Relaxed structures: BiAlO3

In BiAlO3, one Bi atom in 8 was replaced by Ti, Cd or Sb. All runs used one cell of 40 atoms, in which the atoms and the lattice relaxed.

Ti substituting for Bi in BiAlO3 (R3c), 1 in 8, spin-polarized, relaxed in r2SCAN:
{"group": "R3", "cell": {"a": 10.682, "c": 13.287}, "sites": [["Al", "3a", 0, 0, 0.2795], ["Al", "3a", 0, 0, 0.777], ["Al", "9b", 0.0044, 0.5024, 0.7784], ["Al", "9b", 0.1686, 0.8309, 0.6128], ["Bi", "3a", 0, 0, 0.5056], ["Bi", "9b", 0.0006, 0.4947, 0.0065], ["Bi", "9b", 0.1687, 0.8289, 0.8386], ["O", "9b", 0.0588, 0.6699, 0.2053], ["O", "9b", 0.0589, 0.3877, 0.7068], ["O", "9b", 0.0627, 0.8881, 0.7072], ["O", "9b", 0.0641, 0.1728, 0.2095], ["O", "9b", 0.1078, 0.436, 0.2079], ["O", "9b", 0.1303, 0.672, 0.7063], ["O", "9b", 0.1572, 0.0534, 0.8756], ["O", "9b", 0.1631, 0.1031, 0.3745], ["Ti", "3a", 0, 0, 0.9788]]}

Ti substituting for Bi in BiAlO3 (R3c), 1 in 8, spin-polarized, relaxed in PBEsol:
{"group": "R3", "cell": {"a": 10.668, "c": 13.223}, "sites": [["Al", "3a", 0, 0, 0.2799], ["Al", "3a", 0, 0, 0.7765], ["Al", "9b", 0.0048, 0.503, 0.7787], ["Al", "9b", 0.1689, 0.3378, 0.6131], ["Bi", "3a", 0, 0, 0.5089], ["Bi", "9b", 0.0013, 0.4958, 0.0094], ["Bi", "9b", 0.1696, 0.8294, 0.8413], ["O", "9b", 0.0562, 0.6692, 0.2042], ["O", "9b", 0.0569, 0.3863, 0.7058], ["O", "9b", 0.0611, 0.8864, 0.706], ["O", "9b", 0.0628, 0.1732, 0.2093], ["O", "9b", 0.1097, 0.4381, 0.2065], ["O", "9b", 0.134, 0.672, 0.7051], ["O", "9b", 0.1566, 0.0507, 0.8749], ["O", "9b", 0.1636, 0.1059, 0.3736], ["Ti", "3a", 0, 0, 0.9792]]}

Cd substituting for Bi in BiAlO3 (R3c), 1 in 8, relaxed in r2SCAN:
{"group": "R3", "cell": {"a": 10.698, "c": 13.222}, "sites": [["Al", "3a", 0, 0, 0.2788], ["Al", "3a", 0, 0, 0.7826], ["Al", "9b", 0.0035, 0.5028, 0.7785], ["Al", "9b", 0.1694, 0.3391, 0.6116], ["Bi", "3a", 0, 0, 0.5074], ["Bi", "9b", 0.0028, 0.4996, 0.5067], ["Bi", "9b", 0.1665, 0.336, 0.3411], ["Cd", "3a", 0, 0, 0.0124], ["O", "9b", 0.0572, 0.3861, 0.7061], ["O", "9b", 0.0579, 0.6712, 0.2059], ["O", "9b", 0.0589, 0.1718, 0.2071], ["O", "9b", 0.0602, 0.887, 0.7047], ["O", "9b", 0.112, 0.4388, 0.2074], ["O", "9b", 0.1217, 0.6731, 0.7067], ["O", "9b", 0.1624, 0.1069, 0.3738], ["O", "9b", 0.1659, 0.0548, 0.8663]]}

Cd substituting for Bi in BiAlO3 (R3c), 1 in 8, relaxed in PBEsol:
{"group": "R3", "cell": {"a": 10.69, "c": 13.157}, "sites": [["Al", "3a", 0, 0, 0.2796], ["Al", "3a", 0, 0, 0.7816], ["Al", "9b", 0.0036, 0.5029, 0.779], ["Al", "9b", 0.1693, 0.3388, 0.6118], ["Bi", "3a", 0, 0, 0.5108], ["Bi", "9b", 0.0018, 0.4992, 0.5093], ["Bi", "9b", 0.1663, 0.3361, 0.3445], ["Cd", "3a", 0, 0, 0.0126], ["O", "9b", 0.0554, 0.3855, 0.7045], ["O", "9b", 0.0559, 0.6713, 0.2052], ["O", "9b", 0.0569, 0.172, 0.2073], ["O", "9b", 0.0596, 0.8866, 0.7031], ["O", "9b", 0.1134, 0.4408, 0.2058], ["O", "9b", 0.1242, 0.6733, 0.7063], ["O", "9b", 0.1625, 0.1098, 0.3733], ["O", "9b", 0.1667, 0.055, 0.8646]]}

Sb substituting for Bi in BiAlO3 (R3c), 1 in 8, relaxed in r2SCAN:
{"group": "R3", "cell": {"a": 10.751, "c": 13.407}, "sites": [["Al", "3a", 0, 0, 0.2784], ["Al", "3a", 0, 0, 0.7753], ["Al", "9b", 0.0009, 0.5002, 0.2796], ["Al", "9b", 0.1661, 0.3334, 0.1112], ["Bi", "3a", 0, 0, 0.5014], ["Bi", "9b", 0.0002, 0.5007, 0.0017], ["Bi", "9b", 0.1683, 0.8281, 0.8341], ["O", "9b", 0.0689, 0.3962, 0.7082], ["O", "9b", 0.0705, 0.8984, 0.7088], ["O", "9b", 0.0705, 0.6716, 0.208], ["O", "9b", 0.0719, 0.1731, 0.2084], ["O", "9b", 0.0985, 0.6722, 0.7081], ["O", "9b", 0.102, 0.4301, 0.2081], ["O", "9b", 0.1579, 0.064, 0.8782], ["O", "9b", 0.1609, 0.0958, 0.3743], ["Sb", "3a", 0, 0, 0.9876]]}

Sb substituting for Bi in BiAlO3 (R3c), 1 in 8, relaxed in PBEsol:
{"group": "R3", "cell": {"a": 10.724, "c": 13.302}, "sites": [["Al", "3a", 0, 0, 0.2785], ["Al", "3a", 0, 0, 0.7764], ["Al", "9b", 0.0002, 0.4996, 0.7782], ["Al", "9b", 0.0005, 0.5, 0.2798], ["Bi", "3a", 0, 0, 0.5056], ["Bi", "9b", 0.0009, 0.5008, 0.0058], ["Bi", "9b", 0.1678, 0.8284, 0.8381], ["O", "9b", 0.0631, 0.3905, 0.7069], ["O", "9b", 0.0642, 0.8923, 0.7074], ["O", "9b", 0.0643, 0.671, 0.206], ["O", "9b", 0.0666, 0.1731, 0.2072], ["O", "9b", 0.1057, 0.6718, 0.7062], ["O", "9b", 0.1076, 0.4359, 0.2067], ["O", "9b", 0.1578, 0.0569, 0.8768], ["O", "9b", 0.1613, 0.1013, 0.3728], ["Sb", "3a", 0, 0, 0.9926]]}
